Relaxed structures: HfTi2N3

The Ti and Hf atoms of HfTi2N3 were arranged in different patterns on the sites that they share. All patterns used one cell of 12 atoms with 6 of these sites, and the atoms and the lattice relaxed.

HfTi2N3 (C2/m), Immm order, relaxed in PBE (VASP):
{"group": "C2/m", "cell": {"a": 5.343, "b": 9.256, "c": 3.088, "beta": 125.29}, "sites": [["Hf", "2a", 0, 0, 0], ["N", "2d", 0, 0.5, 0.5], ["N", "4h", 0, 0.1701, 0.5], ["Ti", "4g", 0, 0.3289, 0]]}

HfTi2N3 (C2/c), relaxed in PBE (VASP):
{"group": "C2/c", "cell": {"a": 5.335, "b": 9.262, "c": 5.344, "beta": 109.36}, "sites": [["Hf", "4e", 0, 0.4153, 0.75], ["N", "4c", 0.25, 0.25, 0], ["N", "8f", 0.2437, 0.0848, 0.4987], ["Ti", "4e", 0, 0.0856, 0.75], ["Ti", "4e", 0, 0.2472, 0.25]]}
